Relaxed structures: Cu2ScAlO4

One point defect at a time was put into Cu2ScAlO4: Sc-on-Cu antisite (6-fold site); O interstitial. The perfect cell has 32 atoms. Its lattice was held, and the atoms relaxed.

A neutral Sc-on-Cu antisite (6-fold site) in Cu2ScAlO4 (P2/m), 32-atom cell, relaxed in PBEsol (VASP):
{"group": "C2/m", "cell": {"a": 10.575, "b": 12.108, "c": 6.626, "beta": 121.89}, "sites": [["Al", "2c", 0, 0, 0.5], ["Al", "2d", 0, 0.5, 0.5], ["Al", "4h", 0, 0.2502, 0.5], ["Cu", "2b", 0, 0.5, 0], ["Cu", "4g", 0, 0.2351, 0], ["Cu", "8j", 0.241, 0.1229, 0.0073], ["O", "4i", 0.0891, 0.5, 0.3187], ["O", "4i", 0.1057, 0, 0.3478], ["O", "8j", 0.0957, 0.2459, 0.3262], ["O", "8j", 0.1285, 0.1256, 0.6803], ["O", "8j", 0.1305, 0.3744, 0.6686], ["Sc", "2a", 0, 0, 0], ["Sc", "8j", 0.2412, 0.3736, 0.473]]}

A neutral O interstitial in Cu2ScAlO4 (P2/m), 32-atom cell, spin-polarized, relaxed in PBEsol (VASP):
33
Lattice="3.5133 0 5.6177 -5.2875 6.0539 0.0122 -5.2875 -6.0539 0.0122" pbc="T T T"
Cu -5.427 -3.161 0.017
Cu -0.083 -0.095 0.044
Cu -5.427 0.043 0.017
Cu -2.479 -1.559 0.064
Cu -5.37 3.03 0.056
O -8.017 -1.559 1.834
O -8.117 1.429 1.789
O -2.829 1.506 1.777
O -5.207 -3.056 1.851
O -2.695 -1.559 1.915
O -5.207 -0.062 1.851
O 0.077 -0.136 1.879
O -5.211 3.071 1.891
Sc -0.93 1.45 2.699
Sc -6.217 1.486 2.711
Al -3.57 -3.08 2.782
Al -3.57 -0.039 2.782
Al -3.545 2.994 2.809
Al -3.545 5.995 2.809
Sc -6.199 -1.559 2.945
Sc -0.9 -1.559 3.207
O -2.02 -3.215 3.79
O -4.307 -1.559 3.808
O -7.201 -0.005 3.843
O -2.02 0.096 3.79
O 0.934 1.45 3.758
O -4.353 1.486 3.771
O -1.914 2.94 3.831
O -4.146 4.495 3.824
O -0.859 -1.559 5.333
Cu -4.429 -1.559 5.632
Cu -4.389 1.404 5.594
Cu 0.899 1.531 5.582
